Relaxed structures from a DFT study of Sb on Mo's site in MoTe2 (P63/mmc)

They can include metastable forms and reference structures, such as a clean host or a free molecule. Learned potentials proposed many of the starting structures, and made any amorphous part.

A periodic cell (Mo37SbTe76, charge +1, atomic moments summing to 1.7 μB), relaxed in r2SCAN+rVV10:
114
Lattice="-12.3977 -9.2029 0 -14.1688 6.1353 0 -7.0844 0 -14.1809" pbc="T T T"
Te -19.572 -4.738 -12.605
Te -31.59 -2.305 -12.613
Te -15.906 -5.094 -12.487
Te -28.249 -2.059 -12.46
Te -17.681 -1.974 -12.464
Te -10.659 -2.032 -12.457
Te -21.29 -1.885 -12.475
Te -12.406 1.002 -12.451
Te -17.593 3.993 -12.488
Te -26.526 -5.125 -12.418
Te -23.024 -5.124 -12.382
Te -24.774 -2.028 -12.433
Te -14.148 -2.039 -12.415
Te -26.552 1.029 -12.438
Te -15.904 1.004 -12.44
Te -23.043 1.082 -12.429
Te -19.47 1.054 -12.423
Te -21.268 4.11 -12.382
Te -8.83 1.042 -12.119
Sb -18.809 -6.778 -10.826
Mo -15.837 -7.152 -10.683
Mo -17.656 -4.009 -10.683
Mo -21.318 -3.875 -10.653
Mo -19.325 4.953 -10.654
Mo -28.317 -4.106 -10.639
Mo -24.786 -4.061 -10.621
Mo -14.161 -4.104 -10.645
Mo -8.971 -1.139 -10.558
Mo -26.539 -1.014 -10.634
Mo -23.037 -0.951 -10.627
Mo -19.476 -1.001 -10.64
Mo -15.933 -1.017 -10.629
Mo -12.377 -1.008 -10.606
Mo -17.657 2.027 -10.631
Mo -14.158 2.017 -10.621
Mo -10.786 2.018 -10.553
Mo -24.82 2.083 -10.622
Mo -21.255 2.052 -10.621
Te -15.943 -5.117 -8.856
Te -17.562 -8.373 -8.835
Te -23.015 -5.076 -8.838
Te -12.407 -5.114 -8.829
Te -19.582 -4.899 -8.844
Te -14.173 -2.065 -8.838
Te -28.304 -2.047 -8.839
Te -24.784 -2.018 -8.822
Te -17.703 -2.03 -8.832
Te -21.274 -1.915 -8.803
Te -9.01 0.944 -8.79
Te -19.46 1.037 -8.839
Te -15.925 0.999 -8.815
Te -23.041 1.072 -8.819
Te -17.613 4.019 -8.794
Te -21.224 4.097 -8.841
Te -14.146 4.09 -8.838
Te -10.7 -2.086 -8.738
Te -12.48 0.993 -8.741
Te -19.478 -7.158 -5.352
Te -8.854 -1.023 -5.352
Te -21.251 2.046 -5.351
Te -10.627 2.045 -5.353
Te -15.937 -7.156 -5.341
Te -12.397 -7.153 -5.335
Te -24.799 -4.086 -5.34
Te -21.253 -4.083 -5.349
Te -17.708 -4.091 -5.345
Te -14.171 -4.089 -5.337
Te -10.632 -4.092 -5.34
Te -23.028 -1.02 -5.342
Te -19.479 -1.019 -5.346
Te -15.94 -1.02 -5.343
Te -12.404 -1.023 -5.342
Te -5.306 -1.023 -5.341
Te -17.71 2.048 -5.34
Te -14.174 2.053 -5.34
Te -15.939 5.118 -5.339
Mo -23.021 -5.114 -3.554
Mo -19.481 -5.112 -3.554
Mo -8.85 -5.107 -3.551
Mo -21.25 -2.041 -3.551
Mo -10.625 -2.041 -3.552
Mo -7.083 -2.046 -3.553
Mo -12.399 1.027 -3.551
Mo -8.853 1.022 -3.558
Mo -14.168 -8.177 -3.541
Mo -15.944 -5.115 -3.543
Mo -12.399 -5.11 -3.537
Mo -24.794 -2.042 -3.539
Mo -17.71 -2.045 -3.549
Mo -14.173 -2.041 -3.544
Mo -19.481 1.026 -3.548
Mo -15.941 1.025 -3.545
Mo -5.31 1.025 -3.547
Mo -17.706 4.094 -3.541
Mo -14.173 4.094 -3.542
Te -24.791 -4.099 -1.756
Te -21.251 -4.089 -1.757
Te -17.716 -4.091 -1.75
Te -14.178 -4.084 -1.751
Te -10.617 -4.083 -1.755
Te -7.081 -4.086 -1.752
Te -23.016 -1.013 -1.756
Te -19.48 -1.02 -1.753
Te -12.396 -1.017 -1.754
Te -8.852 -1.019 -1.758
Te -5.316 -1.021 -1.753
Te -10.623 2.042 -1.76
Te -7.086 2.048 -1.757
Te -15.939 -7.159 -1.742
Te -12.397 -7.156 -1.739
Te -15.945 -1.018 -1.749
Te -17.712 2.047 -1.749
Te -14.168 2.046 -1.748
Te -15.94 5.121 -1.739

A periodic cell (Mo37SbTe76, charge -1), relaxed in r2SCAN+rVV10:
114
Lattice="-12.3977 -9.2029 0 -14.1688 6.1353 0 -7.0844 0 -14.1809" pbc="T T T"
Te -19.579 -4.835 -12.5
Te -31.684 -2.264 -12.501
Te -28.296 -2.089 -12.454
Te -10.715 -2.091 -12.469
Te -17.73 -2.004 -12.453
Te -21.311 -1.919 -12.465
Te -15.946 0.978 -12.457
Te -12.475 0.976 -12.469
Te -17.632 3.988 -12.468
Te -26.551 -5.149 -12.429
Te -23.028 -5.133 -12.403
Te -15.991 -5.147 -12.429
Te -14.207 -2.086 -12.429
Te -24.802 -2.049 -12.437
Te -26.615 0.991 -12.441
Te -19.501 1.041 -12.431
Te -8.958 0.964 -12.375
Te -23.075 1.066 -12.438
Te -21.276 4.105 -12.401
Mo -15.852 -7.205 -10.637
Sb -19.081 -6.926 -10.635
Mo -28.324 -4.132 -10.638
Mo -24.802 -4.093 -10.638
Mo -14.211 -4.131 -10.637
Mo -17.708 -4.002 -10.637
Mo -21.335 -3.9 -10.638
Mo -8.99 -1.122 -10.639
Mo -26.572 -1.048 -10.637
Mo -23.065 -0.96 -10.638
Mo -19.511 -0.997 -10.637
Mo -15.964 -1.034 -10.637
Mo -12.441 -1.047 -10.638
Mo -24.878 2.035 -10.638
Mo -21.284 2.049 -10.637
Mo -17.681 1.994 -10.637
Mo -14.208 1.992 -10.637
Mo -10.777 1.985 -10.639
Mo -19.359 4.951 -10.637
Te -23.027 -5.134 -8.875
Te -8.958 0.965 -8.904
Te -21.277 4.105 -8.874
Te -17.513 -8.399 -8.773
Te -15.99 -5.147 -8.846
Te -12.447 -5.145 -8.833
Te -19.579 -4.833 -8.773
Te -28.297 -2.089 -8.82
Te -14.205 -2.084 -8.845
Te -10.713 -2.091 -8.807
Te -24.802 -2.049 -8.839
Te -17.73 -2.004 -8.821
Te -21.312 -1.92 -8.811
Te -19.502 1.041 -8.844
Te -15.947 0.979 -8.818
Te -12.473 0.977 -8.807
Te -23.076 1.065 -8.838
Te -17.633 3.989 -8.807
Te -14.153 4.055 -8.847
Te -19.477 -7.158 -5.356
Te -8.856 -1.025 -5.358
Te -10.627 2.044 -5.359
Te -15.931 -7.156 -5.338
Te -12.397 -7.159 -5.33
Te -24.797 -4.088 -5.341
Te -21.257 -4.083 -5.347
Te -17.704 -4.088 -5.344
Te -14.168 -4.09 -5.338
Te -10.631 -4.094 -5.34
Te -23.029 -1.021 -5.339
Te -19.482 -1.02 -5.344
Te -15.938 -1.021 -5.341
Te -12.4 -1.024 -5.345
Te -5.308 -1.027 -5.343
Te -21.255 2.044 -5.347
Te -17.711 2.045 -5.34
Te -14.171 2.051 -5.342
Te -15.938 5.116 -5.337
Mo -23.023 -5.116 -3.551
Mo -19.481 -5.11 -3.556
Mo -10.625 -2.043 -3.551
Mo -7.086 -2.046 -3.552
Mo -12.397 1.024 -3.552
Mo -8.855 1.021 -3.562
Mo -5.31 1.023 -3.551
Mo -14.169 -8.181 -3.532
Mo -15.939 -5.112 -3.541
Mo -12.398 -5.11 -3.536
Mo -8.855 -5.111 -3.545
Mo -24.793 -2.047 -3.536
Mo -21.253 -2.042 -3.546
Mo -17.711 -2.044 -3.546
Mo -14.169 -2.043 -3.543
Mo -19.484 1.023 -3.546
Mo -15.939 1.024 -3.544
Mo -17.707 4.091 -3.542
Mo -14.17 4.092 -3.541
Te -21.252 -4.092 -1.755
Te -12.395 -1.018 -1.752
Te -8.854 -1.019 -1.758
Te -5.317 -1.021 -1.753
Te -10.622 2.04 -1.759
Te -7.087 2.046 -1.761
Te -15.945 -7.158 -1.739
Te -12.395 -7.157 -1.735
Te -24.79 -4.099 -1.747
Te -17.715 -4.091 -1.749
Te -14.173 -4.085 -1.743
Te -10.622 -4.084 -1.748
Te -7.084 -4.087 -1.748
Te -23.021 -1.019 -1.745
Te -19.481 -1.021 -1.749
Te -15.943 -1.019 -1.747
Te -17.712 2.044 -1.748
Te -14.166 2.045 -1.747
Te -15.94 5.111 -1.734

A periodic cell (Mo37SbTe76, charge -3), relaxed in r2SCAN+rVV10:
114
Lattice="-12.3977 -9.2029 0 -14.1688 6.1353 0 -7.0844 0 -14.1809" pbc="T T T"
Te -17.514 -8.282 -12.509
Te -19.483 -4.906 -12.495
Te -28.262 -2.08 -12.463
Te -10.692 -2.088 -12.452
Te -21.257 -1.967 -12.459
Te -17.713 -1.975 -12.462
Te -9.053 0.91 -12.514
Te -15.941 1.025 -12.452
Te -12.461 0.988 -12.46
Te -17.653 4.061 -12.458
Te -26.531 -5.129 -12.429
Te -22.992 -5.127 -12.408
Te -15.971 -5.131 -12.401
Te -14.204 -2.067 -12.429
Te -24.757 -2.049 -12.431
Te -26.588 0.995 -12.432
Te -23.037 1.055 -12.432
Te -19.484 1.063 -12.428
Te -21.255 4.126 -12.408
Sb -19.493 -7.203 -10.634
Mo -15.783 -7.2 -10.636
Mo -28.302 -4.104 -10.637
Mo -24.771 -4.092 -10.637
Mo -14.18 -4.109 -10.635
Mo -21.295 -3.944 -10.638
Mo -17.674 -3.944 -10.636
Mo -26.533 -1.057 -10.637
Mo -8.955 -1.128 -10.635
Mo -23.009 -0.976 -10.636
Mo -19.481 -0.985 -10.637
Mo -15.959 -0.99 -10.637
Mo -12.436 -1.04 -10.636
Mo -24.841 2.03 -10.635
Mo -17.676 2.044 -10.637
Mo -14.189 2.018 -10.636
Mo -10.771 2.009 -10.637
Mo -21.264 2.07 -10.636
Mo -19.388 5.013 -10.637
Te -22.992 -5.127 -8.869
Te -15.971 -5.131 -8.87
Te -21.253 4.126 -8.862
Te -17.511 -8.283 -8.764
Te -12.419 -5.142 -8.838
Te -19.484 -4.905 -8.779
Te -28.26 -2.081 -8.811
Te -14.204 -2.066 -8.843
Te -10.694 -2.088 -8.819
Te -24.757 -2.05 -8.841
Te -21.255 -1.968 -8.815
Te -17.712 -1.975 -8.812
Te -9.053 0.911 -8.758
Te -15.941 1.024 -8.823
Te -12.461 0.988 -8.813
Te -23.036 1.056 -8.839
Te -19.483 1.062 -8.846
Te -17.653 4.06 -8.818
Te -14.134 4.074 -8.845
Te -19.481 -7.157 -5.356
Te -17.707 -4.088 -5.351
Te -15.934 -7.154 -5.344
Te -12.396 -7.157 -5.334
Te -24.796 -4.087 -5.344
Te -21.259 -4.087 -5.346
Te -14.166 -4.089 -5.345
Te -10.63 -4.093 -5.34
Te -23.028 -1.022 -5.339
Te -19.483 -1.021 -5.345
Te -15.936 -1.022 -5.341
Te -12.398 -1.026 -5.344
Te -8.853 -1.028 -5.345
Te -5.314 -1.026 -5.346
Te -21.253 2.044 -5.35
Te -17.713 2.045 -5.342
Te -14.169 2.047 -5.344
Te -10.629 2.05 -5.347
Te -15.94 5.114 -5.342
Mo -19.48 -5.109 -3.555
Mo -8.856 1.022 -3.554
Mo -5.313 1.023 -3.552
Mo -14.169 -8.18 -3.539
Mo -23.028 -5.11 -3.541
Mo -15.939 -5.106 -3.546
Mo -12.399 -5.11 -3.537
Mo -8.852 -5.11 -3.546
Mo -7.082 -2.051 -3.543
Mo -24.794 -2.046 -3.536
Mo -21.253 -2.043 -3.544
Mo -17.711 -2.046 -3.548
Mo -14.167 -2.047 -3.542
Mo -10.625 -2.046 -3.544
Mo -19.484 1.023 -3.545
Mo -15.938 1.025 -3.545
Mo -12.4 1.023 -3.548
Mo -17.712 4.09 -3.544
Mo -14.167 4.088 -3.546
Te -8.853 -1.021 -1.751
Te -10.626 2.042 -1.751
Te -7.085 2.048 -1.757
Te -15.945 -7.153 -1.747
Te -12.398 -7.158 -1.736
Te -24.798 -4.093 -1.741
Te -21.25 -4.091 -1.749
Te -17.713 -4.09 -1.747
Te -14.172 -4.09 -1.74
Te -10.623 -4.09 -1.743
Te -7.083 -4.092 -1.739
Te -23.021 -1.018 -1.742
Te -19.479 -1.023 -1.748
Te -15.942 -1.021 -1.748
Te -12.397 -1.02 -1.746
Te -5.315 -1.02 -1.747
Te -17.712 2.045 -1.748
Te -14.167 2.045 -1.742
Te -15.939 5.109 -1.744

A periodic cell (Mo37SbTe76, charge -2, atomic moments summing to 0.8 μB), relaxed in r2SCAN+rVV10:
114
Lattice="-12.3977 -9.2029 0 -14.1688 6.1353 0 -7.0844 0 -14.1809" pbc="T T T"
Te -19.525 -4.825 -12.547
Te -31.652 -2.214 -12.545
Te -10.688 -2.073 -12.468
Te -21.264 -1.908 -12.464
Te -15.922 1.012 -12.454
Te -12.447 0.991 -12.469
Te -17.605 4.034 -12.471
Te -26.509 -5.129 -12.428
Te -22.977 -5.12 -12.39
Te -15.963 -5.127 -12.42
Te -28.266 -2.068 -12.442
Te -14.182 -2.064 -12.423
Te -24.759 -2.035 -12.436
Te -17.705 -1.982 -12.443
Te -26.584 1.008 -12.437
Te -8.947 0.972 -12.396
Te -23.041 1.086 -12.43
Te -19.47 1.079 -12.432
Te -21.245 4.145 -12.391
Mo -15.832 -7.187 -10.636
Sb -19.098 -6.928 -10.635
Mo -28.282 -4.116 -10.637
Mo -24.763 -4.074 -10.636
Mo -14.179 -4.113 -10.635
Mo -17.689 -3.988 -10.635
Mo -21.275 -3.879 -10.635
Mo -8.977 -1.106 -10.635
Mo -26.526 -1.033 -10.636
Mo -19.478 -0.957 -10.636
Mo -15.938 -0.999 -10.637
Mo -12.412 -1.028 -10.635
Mo -23.025 -0.949 -10.636
Mo -17.654 2.037 -10.637
Mo -14.173 2.012 -10.636
Mo -10.76 1.991 -10.635
Mo -24.849 2.056 -10.635
Mo -21.251 2.078 -10.636
Mo -19.317 4.998 -10.636
Te -22.977 -5.119 -8.882
Te -15.964 -5.127 -8.851
Te -8.946 0.972 -8.875
Te -21.244 4.145 -8.88
Te -12.415 -5.129 -8.832
Te -28.266 -2.07 -8.83
Te -14.184 -2.063 -8.847
Te -10.689 -2.074 -8.801
Te -24.758 -2.035 -8.835
Te -17.706 -1.981 -8.83
Te -21.264 -1.907 -8.807
Te -15.922 1.012 -8.82
Te -12.448 0.993 -8.801
Te -23.04 1.084 -8.841
Te -19.469 1.079 -8.841
Te -17.604 4.033 -8.802
Te -14.112 4.074 -8.844
Te -17.482 -8.349 -8.727
Te -19.525 -4.825 -8.722
Te -19.48 -7.158 -5.354
Te -8.856 -1.025 -5.355
Te -10.628 2.046 -5.356
Te -15.932 -7.155 -5.339
Te -12.398 -7.159 -5.331
Te -24.797 -4.089 -5.342
Te -21.259 -4.085 -5.345
Te -17.704 -4.089 -5.344
Te -14.169 -4.09 -5.34
Te -10.631 -4.094 -5.341
Te -23.029 -1.022 -5.34
Te -19.481 -1.021 -5.345
Te -15.938 -1.021 -5.341
Te -12.401 -1.024 -5.344
Te -5.311 -1.027 -5.342
Te -21.254 2.045 -5.35
Te -17.711 2.045 -5.34
Te -14.171 2.049 -5.342
Te -15.939 5.116 -5.339
Mo -19.482 -5.11 -3.554
Mo -8.857 1.021 -3.558
Mo -14.17 -8.182 -3.534
Mo -23.025 -5.115 -3.547
Mo -15.939 -5.111 -3.541
Mo -12.399 -5.11 -3.537
Mo -8.853 -5.111 -3.548
Mo -24.793 -2.047 -3.537
Mo -21.253 -2.042 -3.546
Mo -17.71 -2.045 -3.545
Mo -14.17 -2.044 -3.542
Mo -10.625 -2.044 -3.549
Mo -7.086 -2.048 -3.548
Mo -19.484 1.023 -3.546
Mo -15.939 1.024 -3.543
Mo -12.399 1.024 -3.55
Mo -5.311 1.023 -3.55
Mo -17.709 4.09 -3.542
Mo -14.17 4.09 -3.543
Te -21.251 -4.091 -1.752
Te -8.854 -1.02 -1.755
Te -5.317 -1.022 -1.75
Te -10.624 2.04 -1.755
Te -7.087 2.046 -1.759
Te -15.944 -7.157 -1.739
Te -12.396 -7.158 -1.736
Te -24.794 -4.098 -1.746
Te -17.714 -4.092 -1.747
Te -14.173 -4.087 -1.743
Te -10.621 -4.087 -1.748
Te -7.085 -4.089 -1.746
Te -23.021 -1.017 -1.745
Te -19.481 -1.022 -1.748
Te -15.943 -1.02 -1.745
Te -12.395 -1.019 -1.75
Te -17.713 2.045 -1.748
Te -14.167 2.046 -1.744
Te -15.941 5.111 -1.736

A periodic cell (Mo37SbTe76, atomic moments summing to 0.7 μB), relaxed in r2SCAN+rVV10:
114
Lattice="-12.3977 -9.2029 0 -14.1688 6.1353 0 -7.0844 0 -14.1809" pbc="T T T"
Te -19.575 -4.736 -12.616
Te -31.591 -2.313 -12.616
Te -15.924 -5.105 -12.476
Te -28.245 -2.071 -12.473
Te -17.687 -1.966 -12.474
Te -21.295 -1.888 -12.476
Te -17.594 3.985 -12.486
Te -26.527 -5.134 -12.42
Te -23.031 -5.125 -12.398
Te -24.775 -2.03 -12.433
Te -14.156 -2.046 -12.422
Te -10.659 -2.032 -12.439
Te -26.564 1.023 -12.444
Te -15.903 0.997 -12.445
Te -12.405 1.001 -12.439
Te -23.05 1.084 -12.431
Te -19.474 1.057 -12.424
Te -21.278 4.107 -12.39
Te -8.802 1.062 -12.112
Sb -18.788 -6.763 -10.834
Mo -15.826 -7.184 -10.689
Mo -14.17 -4.105 -10.65
Mo -17.68 -3.987 -10.688
Mo -21.333 -3.886 -10.664
Mo -19.338 4.942 -10.663
Mo -28.312 -4.108 -10.644
Mo -24.786 -4.069 -10.628
Mo -8.95 -1.12 -10.555
Mo -26.549 -1.02 -10.64
Mo -19.477 -0.999 -10.645
Mo -15.936 -1.023 -10.633
Mo -12.399 -1.019 -10.609
Mo -23.038 -0.946 -10.632
Mo -17.651 2.015 -10.635
Mo -14.167 2.01 -10.622
Mo -10.759 2.03 -10.565
Mo -24.838 2.066 -10.625
Mo -21.26 2.054 -10.625
Te -15.96 -5.129 -8.878
Te -19.588 -4.898 -8.852
Te -17.562 -8.378 -8.848
Te -23.019 -5.074 -8.844
Te -12.421 -5.123 -8.832
Te -28.302 -2.059 -8.838
Te -14.183 -2.073 -8.838
Te -10.703 -2.092 -8.761
Te -24.787 -2.021 -8.833
Te -17.711 -2.024 -8.831
Te -21.277 -1.922 -8.815
Te -8.989 0.948 -8.796
Te -19.465 1.038 -8.845
Te -15.925 0.992 -8.815
Te -12.468 0.992 -8.76
Te -23.047 1.072 -8.825
Te -17.617 4.016 -8.808
Te -21.224 4.09 -8.842
Te -14.144 4.084 -8.843
Te -19.478 -7.159 -5.355
Te -21.254 -4.085 -5.354
Te -17.71 -4.092 -5.35
Te -19.48 -1.02 -5.351
Te -8.856 -1.024 -5.358
Te -21.251 2.045 -5.356
Te -10.627 2.043 -5.357
Te -15.939 -7.158 -5.347
Te -12.398 -7.156 -5.34
Te -24.8 -4.088 -5.344
Te -14.173 -4.091 -5.342
Te -10.633 -4.093 -5.346
Te -23.029 -1.021 -5.347
Te -15.941 -1.021 -5.347
Te -12.405 -1.024 -5.348
Te -5.307 -1.023 -5.346
Te -17.71 2.048 -5.345
Te -14.175 2.051 -5.345
Te -15.94 5.117 -5.343
Mo -23.022 -5.115 -3.557
Mo -19.483 -5.113 -3.557
Mo -8.852 -5.108 -3.556
Mo -21.251 -2.043 -3.556
Mo -17.712 -2.047 -3.553
Mo -10.628 -2.042 -3.556
Mo -7.083 -2.046 -3.557
Mo -19.482 1.025 -3.553
Mo -12.401 1.024 -3.555
Mo -8.854 1.021 -3.561
Mo -14.169 -8.178 -3.545
Mo -15.946 -5.117 -3.547
Mo -12.4 -5.111 -3.541
Mo -24.795 -2.045 -3.543
Mo -14.174 -2.042 -3.548
Mo -15.942 1.024 -3.548
Mo -5.31 1.023 -3.55
Mo -17.708 4.093 -3.545
Mo -14.175 4.092 -3.545
Te -24.792 -4.101 -1.759
Te -21.253 -4.09 -1.76
Te -17.718 -4.091 -1.753
Te -14.18 -4.086 -1.755
Te -10.619 -4.084 -1.758
Te -7.083 -4.087 -1.755
Te -23.017 -1.014 -1.76
Te -19.481 -1.021 -1.757
Te -15.947 -1.02 -1.753
Te -12.398 -1.019 -1.756
Te -8.854 -1.021 -1.762
Te -5.317 -1.022 -1.755
Te -17.713 2.047 -1.752
Te -14.169 2.044 -1.75
Te -10.624 2.04 -1.763
Te -7.087 2.046 -1.759
Te -15.94 -7.16 -1.743
Te -12.397 -7.158 -1.743
Te -15.941 5.12 -1.742

A periodic cell (Mo37SbTe76, charge +1, atomic moments summing to 1.6 μB), relaxed in r2SCAN+rVV10:
114
Lattice="-12.3977 -9.2029 0 -14.1688 6.1353 0 -7.0844 0 -14.1809" pbc="T T T"
Te -19.572 -4.855 -12.5
Te -31.621 -2.282 -12.528
Te -10.688 -2.075 -12.504
Te -17.696 -2.023 -12.459
Te -21.278 -1.908 -12.463
Te -12.452 0.986 -12.481
Te -17.591 3.992 -12.487
Te -26.525 -5.132 -12.423
Te -23.01 -5.098 -12.413
Te -15.936 -5.13 -12.44
Te -28.256 -2.066 -12.444
Te -14.166 -2.07 -12.42
Te -24.763 -2.031 -12.439
Te -26.563 1.014 -12.437
Te -19.468 1.039 -12.425
Te -15.921 0.986 -12.448
Te -23.039 1.077 -12.441
Te -21.239 4.109 -12.409
Te -8.933 0.978 -12.291
Mo -15.808 -7.184 -10.629
Sb -18.788 -6.818 -10.619
Mo -28.303 -4.122 -10.634
Mo -24.769 -4.074 -10.635
Mo -14.166 -4.122 -10.633
Mo -17.665 -4.019 -10.63
Mo -21.29 -3.894 -10.632
Mo -8.982 -1.169 -10.64
Mo -26.517 -1.029 -10.635
Mo -19.468 -1.006 -10.634
Mo -15.942 -1.035 -10.635
Mo -12.38 -1.026 -10.636
Mo -23.022 -0.943 -10.635
Mo -17.656 2.023 -10.635
Mo -14.169 1.999 -10.636
Mo -10.789 2.026 -10.642
Mo -24.82 2.081 -10.635
Mo -21.253 2.059 -10.635
Mo -19.307 4.941 -10.633
Te -8.911 0.992 -9.016
Te -23.011 -5.103 -8.86
Te -21.242 4.111 -8.863
Te -15.933 -5.129 -8.82
Te -12.391 -5.121 -8.831
Te -19.571 -4.841 -8.753
Te -28.246 -2.068 -8.824
Te -14.165 -2.067 -8.849
Te -10.685 -2.07 -8.769
Te -24.759 -2.032 -8.829
Te -17.694 -2.019 -8.808
Te -21.278 -1.906 -8.802
Te -19.466 1.039 -8.845
Te -15.919 0.987 -8.823
Te -12.445 0.988 -8.794
Te -23.037 1.078 -8.829
Te -17.591 3.99 -8.781
Te -14.126 4.068 -8.846
Te -17.442 -8.424 -8.726
Te -19.48 -7.157 -5.352
Te -8.858 -1.017 -5.351
Te -10.623 2.043 -5.353
Te -15.934 -7.152 -5.331
Te -12.398 -7.156 -5.326
Te -24.803 -4.088 -5.335
Te -21.26 -4.082 -5.342
Te -17.705 -4.087 -5.339
Te -14.17 -4.089 -5.33
Te -10.632 -4.093 -5.332
Te -23.032 -1.021 -5.331
Te -19.484 -1.019 -5.338
Te -15.941 -1.02 -5.335
Te -12.403 -1.023 -5.338
Te -5.311 -1.027 -5.334
Te -21.258 2.042 -5.341
Te -17.713 2.046 -5.334
Te -14.175 2.052 -5.337
Te -15.941 5.115 -5.33
Mo -19.483 -5.11 -3.553
Mo -12.399 1.026 -3.55
Mo -8.854 1.024 -3.552
Mo -14.17 -8.179 -3.532
Mo -23.026 -5.116 -3.55
Mo -15.943 -5.111 -3.534
Mo -12.401 -5.111 -3.529
Mo -8.858 -5.111 -3.539
Mo -24.798 -2.045 -3.53
Mo -21.256 -2.041 -3.542
Mo -17.714 -2.043 -3.542
Mo -14.172 -2.041 -3.539
Mo -10.627 -2.041 -3.547
Mo -7.091 -2.046 -3.549
Mo -19.486 1.024 -3.542
Mo -15.942 1.025 -3.54
Mo -5.314 1.026 -3.545
Mo -17.711 4.091 -3.535
Mo -14.174 4.091 -3.534
Te -21.252 -4.091 -1.754
Te -8.855 -1.019 -1.753
Te -5.321 -1.022 -1.751
Te -10.626 2.041 -1.757
Te -7.086 2.05 -1.755
Te -15.941 -7.158 -1.737
Te -12.399 -7.157 -1.729
Te -24.792 -4.099 -1.746
Te -17.718 -4.088 -1.744
Te -14.174 -4.083 -1.739
Te -10.624 -4.084 -1.743
Te -7.086 -4.087 -1.746
Te -23.023 -1.019 -1.741
Te -19.484 -1.02 -1.746
Te -15.945 -1.019 -1.744
Te -12.396 -1.017 -1.75
Te -17.714 2.043 -1.745
Te -14.167 2.042 -1.743
Te -15.941 5.119 -1.733

A periodic cell (Mo37SbTe76, charge +1, atomic moments summing to 1.8 μB), relaxed in r2SCAN+rVV10:
114
Lattice="-12.3977 -9.2029 0 -14.1688 6.1353 0 -7.0844 0 -14.1809" pbc="T T T"
Te -28.255 -2.091 -12.483
Te -10.72 -2.111 -12.485
Te -21.286 -1.956 -12.475
Te -17.716 -1.973 -12.489
Te -15.961 1.005 -12.451
Te -12.5 0.983 -12.483
Te -17.656 4.021 -12.487
Te -17.516 -8.311 -12.437
Te -26.566 -5.135 -12.42
Te -23.034 -5.121 -12.417
Te -15.962 -5.134 -12.413
Te -19.503 -4.896 -12.432
Te -24.781 -2.05 -12.44
Te -14.201 -2.069 -12.419
Te -9.072 0.906 -12.433
Te -26.59 0.989 -12.438
Te -23.059 1.041 -12.443
Te -19.503 1.032 -12.419
Te -21.273 4.097 -12.416
Sb -19.489 -7.169 -10.637
Mo -15.762 -7.215 -10.635
Mo -28.352 -4.107 -10.636
Mo -24.796 -4.088 -10.636
Mo -14.178 -4.119 -10.634
Mo -21.332 -3.923 -10.636
Mo -17.666 -3.922 -10.635
Mo -9.004 -1.173 -10.636
Mo -26.552 -1.059 -10.635
Mo -23.032 -0.985 -10.636
Mo -19.489 -1.031 -10.636
Mo -15.981 -1.016 -10.635
Mo -12.419 -1.03 -10.634
Mo -24.843 2.034 -10.634
Mo -21.293 2.047 -10.636
Mo -17.696 2.039 -10.636
Mo -14.205 1.999 -10.635
Mo -10.825 2.006 -10.635
Mo -19.371 4.959 -10.636
Te -23.035 -5.121 -8.855
Te -15.963 -5.135 -8.856
Te -19.503 1.032 -8.853
Te -21.272 4.097 -8.856
Te -14.168 4.068 -8.852
Te -17.515 -8.312 -8.833
Te -12.419 -5.148 -8.83
Te -19.504 -4.897 -8.841
Te -28.255 -2.092 -8.787
Te -24.779 -2.052 -8.831
Te -14.201 -2.069 -8.848
Te -10.718 -2.11 -8.784
Te -21.285 -1.956 -8.796
Te -17.717 -1.973 -8.781
Te -9.07 0.905 -8.839
Te -23.057 1.042 -8.827
Te -15.961 1.005 -8.82
Te -12.499 0.983 -8.787
Te -17.656 4.022 -8.785
Te -19.479 -7.157 -5.359
Te -10.631 2.047 -5.35
Te -15.93 -7.156 -5.341
Te -12.394 -7.157 -5.328
Te -24.797 -4.085 -5.338
Te -21.256 -4.083 -5.347
Te -17.704 -4.086 -5.347
Te -14.165 -4.09 -5.338
Te -10.628 -4.095 -5.334
Te -23.028 -1.02 -5.333
Te -19.482 -1.018 -5.34
Te -15.935 -1.019 -5.339
Te -12.399 -1.025 -5.34
Te -8.857 -1.027 -5.349
Te -5.309 -1.025 -5.347
Te -21.256 2.042 -5.343
Te -17.712 2.045 -5.339
Te -14.171 2.052 -5.34
Te -15.936 5.115 -5.334
Mo -19.48 -5.111 -3.558
Mo -7.084 -2.046 -3.551
Mo -8.854 1.023 -3.559
Mo -5.312 1.024 -3.555
Mo -14.168 -8.18 -3.534
Mo -23.024 -5.113 -3.55
Mo -15.939 -5.11 -3.544
Mo -12.398 -5.112 -3.533
Mo -8.854 -5.112 -3.538
Mo -24.793 -2.046 -3.532
Mo -21.252 -2.043 -3.544
Mo -17.709 -2.043 -3.547
Mo -14.169 -2.045 -3.541
Mo -10.625 -2.045 -3.545
Mo -19.483 1.025 -3.544
Mo -15.939 1.025 -3.543
Mo -12.399 1.025 -3.549
Mo -17.71 4.091 -3.544
Mo -14.167 4.092 -3.539
Te -21.248 -4.093 -1.757
Te -17.714 -4.09 -1.752
Te -12.396 -1.018 -1.751
Te -8.851 -1.017 -1.757
Te -5.316 -1.019 -1.756
Te -10.623 2.042 -1.758
Te -7.085 2.048 -1.763
Te -15.947 -7.155 -1.748
Te -12.396 -7.158 -1.732
Te -24.789 -4.096 -1.742
Te -14.172 -4.087 -1.742
Te -10.624 -4.086 -1.742
Te -7.083 -4.086 -1.745
Te -23.018 -1.021 -1.739
Te -19.479 -1.02 -1.749
Te -15.942 -1.02 -1.748
Te -17.711 2.046 -1.749
Te -14.166 2.045 -1.745
Te -15.941 5.111 -1.742
